Relaxed structures: Zr2Al

One point defect at a time was put into Zr2Al: Al vacancy; N interstitial; C interstitial. The perfect cell has 24 atoms. Its lattice was held, and the atoms relaxed.

A neutral Al vacancy in Zr2Al (I4/mcm), 24-atom cell, relaxed in PBE:
{"group": "I422", "cell": {"a": 9.691, "c": 10.756}, "sites": [["Al", "2a", 0, 0, 0], ["Al", "4c", 0, 0.5, 0], ["Al", "4d", 0, 0.5, 0.25], ["Al", "4e", 0, 0, 0.248], ["Zr", "16k", 0.0962, 0.2496, 0.6258], ["Zr", "16k", 0.0994, 0.25, 0.1277]]}

A neutral N interstitial in Zr2Al (I4/mcm), 24-atom cell, relaxed in PBE:
{"group": "I-4m2", "cell": {"a": 9.691, "c": 10.756}, "sites": [["Al", "8g", 0.2488, 0.2488, 0.5], ["Al", "8h", 0.2478, 0.2522, 0.25], ["N", "2d", 0, 0.5, 0.75], ["Zr", "8i", 0, 0.1498, 0.3719], ["Zr", "8i", 0, 0.1507, 0.8831], ["Zr", "8i", 0, 0.3368, 0.6241], ["Zr", "8i", 0, 0.3512, 0.123]]}

A neutral C interstitial in Zr2Al (I4/mcm), 24-atom cell, relaxed in PBE:
25
Lattice="0 -6.8529 -5.3778 0 -6.8529 5.3778 -6.8529 0 5.3778" pbc="T T T"
Zr -2.314 -5.874 -2.781
Zr -0.95 -9.251 -2.662
Zr -0.828 -11.125 0.054
Zr -2.318 -7.893 0.054
Zr -4.397 -5.874 0.054
Zr -0.976 -4.522 0.054
Al -3.346 -10.257 1.394
Al -6.818 -6.858 1.356
Al -3.357 -3.56 1.445
Zr -5.715 -11.36 2.711
Zr -4.416 -1.088 2.733
Zr -0.95 -9.251 2.769
Zr -4.416 -7.941 2.753
Zr -5.715 -4.507 2.774
Zr -2.314 -5.874 2.888
Al -3.357 -10.412 4.041
Al -6.808 -6.85 4.067
Al -3.346 -3.404 4.091
Zr -5.673 -9.189 5.432
Zr -2.312 -8.187 5.432
C -1.915 -6.084 5.432
Zr -4.332 -5.839 5.432
Zr -5.741 -2.414 5.432
Al -6.808 -6.85 6.796
Al -6.818 -6.858 9.507
